Relaxed structures: Hf3Al2

Films of Hf3Al2 with (100) faces were cut to different thicknesses. Each has the bulk's composition, and bare surfaces. The in-plane lattice was held at the bulk's, and all atoms relaxed.

Hf3Al2 (P42/mnm), relaxed in r2SCAN:
{"group": "P4_2/mnm", "cell": {"a": 7.54, "c": 6.887}, "sites": [["Al", "8j", 0.1213, 0.8787, 0.2907], ["Hf", "4d", 0, 0.5, 0.25], ["Hf", "4f", 0.154, 0.154, 0], ["Hf", "4g", 0.2028, 0.2028, 0.5]]}

Hf3Al2 (P42/mnm), relaxed in PBEsol:
{"group": "P4_2/mnm", "cell": {"a": 7.482, "c": 6.86}, "sites": [["Al", "8j", 0.1216, 0.8784, 0.2934], ["Hf", "4d", 0, 0.5, 0.25], ["Hf", "4f", 0.1521, 0.1521, 0], ["Hf", "4g", 0.2055, 0.2055, 0.5]]}

The (100) surface of Hf3Al2 (P42/mnm), 3.7 Å film, relaxed in r2SCAN:
10
Lattice="7.5409 0 0 0 6.8856 0 0 0 16.0763" pbc="T T F"
Hf 2.152 0 6.775
Al 4.628 1.381 6.922
Al 4.628 5.504 6.922
Hf 2.427 3.443 7.298
Hf 0 1.54 8.038
Hf 0 5.345 8.038
Hf 5.114 3.443 8.778
Al 2.913 1.381 9.154
Al 2.913 5.504 9.154
Hf 5.388 0 9.302

The (100) surface of Hf3Al2 (P42/mnm), 3.7 Å film, relaxed in PBEsol:
10
Lattice="7.4821 0 0 0 6.8593 0 0 0 16.0763" pbc="T T F"
Hf 2.125 0 6.797
Al 4.594 1.386 6.911
Al 4.594 5.474 6.911
Hf 2.415 3.43 7.318
Hf 0 1.522 8.038
Hf 0 5.337 8.038
Hf 5.067 3.43 8.759
Al 2.888 1.386 9.166
Al 2.888 5.474 9.166
Hf 5.358 0 9.28

The (100) surface of Hf3Al2 (P42/mnm), 7.5 Å film, relaxed in r2SCAN:
20
Lattice="7.5409 0 0 0 6.8856 0 0 0 19.8172" pbc="T T F"
Hf 2.206 0 6.666
Hf 2.443 3.443 6.932
Al 4.663 1.463 6.999
Al 4.663 5.422 6.999
Hf 0.079 1.759 8.133
Hf 0.079 5.126 8.133
Al 2.883 1.464 8.95
Al 2.883 5.421 8.95
Hf 4.94 3.443 9.166
Hf 5.325 0 9.434
Hf 1.555 3.443 10.383
Hf 1.17 0 10.651
Al 6.654 1.978 10.867
Al 6.654 4.907 10.867
Hf 3.849 1.683 11.684
Hf 3.849 5.202 11.684
Al 0.892 1.98 12.818
Al 0.892 4.906 12.818
Hf 6.214 0 12.885
Hf 5.976 3.443 13.151

The (100) surface of Hf3Al2 (P42/mnm), 7.5 Å film, relaxed in PBEsol:
20
Lattice="7.4821 0 0 0 6.8593 0 0 0 19.8172" pbc="T T F"
Hf 2.149 0 6.7
Al 4.636 1.449 7
Hf 2.42 3.43 6.976
Al 4.636 5.41 7
Hf 0.071 1.794 8.155
Hf 0.071 5.066 8.155
Al 2.865 1.434 8.959
Al 2.865 5.425 8.959
Hf 4.888 3.43 9.15
Hf 5.327 0 9.433
Hf 1.586 3.43 10.384
Hf 1.147 0 10.667
Al 6.606 1.996 10.858
Al 6.606 4.864 10.858
Hf 3.812 1.636 11.662
Hf 3.812 5.223 11.662
Hf 6.161 0 12.841
Al 0.895 1.981 12.817
Al 0.895 4.879 12.817
Hf 5.89 3.43 13.117

The (100) surface of Hf3Al2 (P42/mnm), 11.2 Å film, relaxed in r2SCAN:
30
Lattice="7.5409 0 0 0 6.8856 0 0 0 23.558" pbc="T T F"
Hf 2.199 0 6.647
Al 4.653 1.437 6.99
Hf 2.439 3.443 6.963
Al 4.653 5.449 6.99
Hf 0.055 1.699 8.101
Hf 0.055 5.187 8.101
Al 2.888 1.444 8.95
Al 2.888 5.442 8.95
Hf 4.906 3.443 9.145
Hf 5.321 0 9.447
Hf 1.539 3.443 10.243
Hf 1.151 0 10.592
Al 6.611 2.004 10.873
Al 6.611 4.882 10.873
Hf 3.77 1.675 11.779
Hf 3.77 5.211 11.779
Al 0.93 2.004 12.685
Al 0.93 4.882 12.685
Hf 6.39 0 12.966
Hf 6.001 3.443 13.315
Hf 2.22 0 14.111
Hf 2.635 3.443 14.413
Al 4.652 1.444 14.608
Al 4.652 5.442 14.608
Hf 7.486 1.699 15.457
Hf 7.486 5.187 15.457
Al 2.888 1.437 16.568
Hf 5.102 3.443 16.595
Al 2.888 5.449 16.568
Hf 5.342 0 16.911

The (100) surface of Hf3Al2 (P42/mnm), 11.2 Å film, relaxed in PBEsol:
30
Lattice="7.4821 0 0 0 6.8593 0 0 0 23.558" pbc="T T F"
Hf 2.162 0 6.683
Al 4.638 1.42 7.006
Hf 2.419 3.43 7.044
Al 4.638 5.439 7.006
Hf 0.057 1.672 8.141
Hf 0.057 5.187 8.141
Al 2.88 1.412 8.976
Al 2.88 5.448 8.976
Hf 4.863 3.43 9.128
Hf 5.311 0 9.479
Hf 1.553 3.43 10.22
Hf 1.134 0 10.615
Al 6.553 2.021 10.882
Al 6.553 4.838 10.882
Hf 3.741 1.655 11.779
Hf 3.741 5.204 11.779
Al 0.929 2.021 12.676
Al 0.929 4.838 12.676
Hf 6.348 0 12.943
Hf 5.929 3.43 13.338
Hf 2.171 0 14.079
Hf 2.619 3.43 14.43
Al 4.602 1.412 14.582
Al 4.602 5.448 14.582
Hf 7.425 1.672 15.417
Hf 7.425 5.187 15.417
Hf 5.064 3.43 16.514
Al 2.844 1.42 16.552
Al 2.844 5.439 16.552
Hf 5.32 0 16.875

The (100) surface of Hf3Al2 (P42/mnm), 15.0 Å film, relaxed in r2SCAN:
40
Lattice="7.5409 0 0 0 6.8856 0 0 0 27.2989" pbc="T T F"
Hf 2.205 0 6.631
Hf 2.435 3.443 6.945
Al 4.658 1.441 6.976
Al 4.658 5.445 6.976
Hf 0.057 1.701 8.08
Hf 0.057 5.185 8.08
Al 2.89 1.445 8.933
Al 2.89 5.441 8.933
Hf 4.917 3.443 9.123
Hf 5.328 0 9.432
Hf 1.541 3.443 10.23
Hf 1.161 0 10.586
Al 6.621 2.003 10.853
Al 6.621 4.883 10.853
Hf 3.789 1.676 11.757
Hf 3.789 5.21 11.757
Al 0.923 1.999 12.676
Al 0.923 4.887 12.676
Hf 6.393 0 12.945
Hf 6.012 3.443 13.282
Hf 2.242 0 14.017
Hf 2.622 3.443 14.354
Al 4.693 1.444 14.623
Al 4.693 5.442 14.623
Hf 0.018 1.767 15.542
Hf 0.018 5.118 15.542
Al 2.851 1.44 16.446
Al 2.851 5.446 16.446
Hf 4.931 3.443 16.713
Hf 5.311 0 17.069
Hf 1.557 3.443 17.867
Hf 1.146 0 18.175
Al 6.661 1.998 18.366
Al 6.661 4.887 18.366
Hf 3.827 1.742 19.219
Hf 3.827 5.143 19.219
Al 0.888 2.002 20.323
Al 0.888 4.884 20.323
Hf 6.206 0 20.354
Hf 5.976 3.443 20.668

The (100) surface of Hf3Al2 (P42/mnm), 15.0 Å film, relaxed in PBEsol:
40
Lattice="7.4821 0 0 0 6.8593 0 0 0 27.2989" pbc="T T F"
Hf 2.162 0 6.69
Al 4.636 1.429 7.007
Hf 2.407 3.43 7.032
Al 4.636 5.43 7.007
Hf 0.054 1.695 8.135
Hf 0.054 5.165 8.135
Al 2.877 1.414 8.978
Al 2.877 5.445 8.978
Hf 4.867 3.43 9.128
Hf 5.318 0 9.469
Hf 1.556 3.43 10.231
Hf 1.134 0 10.621
Al 6.562 2.018 10.874
Al 6.562 4.842 10.874
Hf 3.76 1.644 11.772
Hf 3.76 5.215 11.772
Al 0.915 2.014 12.681
Al 0.915 4.845 12.681
Hf 6.358 0 12.939
Hf 5.929 3.43 13.304
Hf 2.188 0 13.995
Hf 2.617 3.43 14.36
Al 4.656 1.415 14.618
Al 4.656 5.444 14.618
Hf 0.019 1.785 15.527
Hf 0.019 5.074 15.527
Al 2.821 1.412 16.425
Al 2.821 5.447 16.425
Hf 4.875 3.43 16.678
Hf 5.297 0 17.068
Hf 1.577 3.43 17.83
Hf 1.126 0 18.171
Al 6.618 2.015 18.321
Al 6.618 4.844 18.321
Hf 3.795 1.735 19.164
Hf 3.795 5.124 19.164
Hf 6.148 0 20.267
Al 0.895 2.001 20.292
Al 0.895 4.859 20.292
Hf 5.903 3.43 20.609
